Relaxed structures: V3Ge

In V3Ge, one V atom in 24 was replaced by Mn or W. All runs used one cell of 32 atoms, in which the atoms and the lattice relaxed.

Mn substituting for V in V3Ge (Pm-3n), 1 in 24, relaxed in r2SCAN:
{"group": "I-4m2", "cell": {"a": 9.433, "c": 9.465}, "sites": [["Ge", "8i", 0, 0.2506, 0.375], ["Ge", "8i", 0, 0.2514, 0.875], ["Mn", "2d", 0, 0.5, 0.75], ["V", "2a", 0, 0, 0], ["V", "2b", 0, 0, 0.5], ["V", "2c", 0, 0.5, 0.25], ["V", "4e", 0, 0, 0.2491], ["V", "4f", 0, 0.5, 0.5048], ["V", "16j", 0.1242, 0.2505, 0.6255], ["V", "16j", 0.1255, 0.2502, 0.1245]]}

Mn substituting for V in V3Ge (Pm-3n), 1 in 24, relaxed in PBEsol:
{"group": "I-4m2", "cell": {"a": 9.367, "c": 9.411}, "sites": [["Ge", "8i", 0, 0.2507, 0.3751], ["Ge", "8i", 0, 0.2514, 0.875], ["Mn", "2d", 0, 0.5, 0.75], ["V", "2a", 0, 0, 0], ["V", "2b", 0, 0, 0.5], ["V", "2c", 0, 0.5, 0.25], ["V", "4e", 0, 0, 0.2488], ["V", "4f", 0, 0.5, 0.5043], ["V", "16j", 0.1239, 0.2506, 0.6257], ["V", "16j", 0.1253, 0.2502, 0.1245]]}

W substituting for V in V3Ge (Pm-3n), 1 in 24, relaxed in r2SCAN:
{"group": "I-4m2", "cell": {"a": 9.471, "c": 9.534}, "sites": [["Ge", "8i", 0, 0.2474, 0.8773], ["Ge", "8i", 0, 0.2494, 0.375], ["V", "2a", 0, 0, 0], ["V", "2b", 0, 0, 0.5], ["V", "2c", 0, 0.5, 0.25], ["V", "4e", 0, 0, 0.2504], ["V", "4f", 0, 0.5, 0.005], ["V", "16j", 0.1239, 0.2498, 0.6254], ["V", "16j", 0.1251, 0.2502, 0.1257], ["W", "2d", 0, 0.5, 0.75]]}

W substituting for V in V3Ge (Pm-3n), 1 in 24, relaxed in PBEsol:
{"group": "I-4m2", "cell": {"a": 9.401, "c": 9.489}, "sites": [["Ge", "8i", 0, 0.2471, 0.8776], ["Ge", "8i", 0, 0.2493, 0.3752], ["V", "2a", 0, 0, 0], ["V", "2b", 0, 0, 0.5], ["V", "2c", 0, 0.5, 0.25], ["V", "4e", 0, 0, 0.2504], ["V", "4f", 0, 0.5, 0.0054], ["V", "16j", 0.1233, 0.2499, 0.6257], ["V", "16j", 0.1245, 0.2502, 0.1259], ["W", "2d", 0, 0.5, 0.75]]}

W substituting for V in V3Ge (Pm-3n), 1 in 24, relaxed in HSE06:
{"group": "I-4m2", "cell": {"a": 9.444, "c": 9.486}, "sites": [["Ge", "8i", 0, 0.2471, 0.8772], ["Ge", "8i", 0, 0.2496, 0.3752], ["V", "2a", 0, 0, 0], ["V", "2b", 0, 0, 0.5], ["V", "2c", 0, 0.5, 0.25], ["V", "4e", 0, 0, 0.2507], ["V", "4f", 0, 0.5, 0.0051], ["V", "16j", 0.1245, 0.2498, 0.6255], ["V", "16j", 0.1253, 0.2504, 0.1258], ["W", "2d", 0, 0.5, 0.75]]}
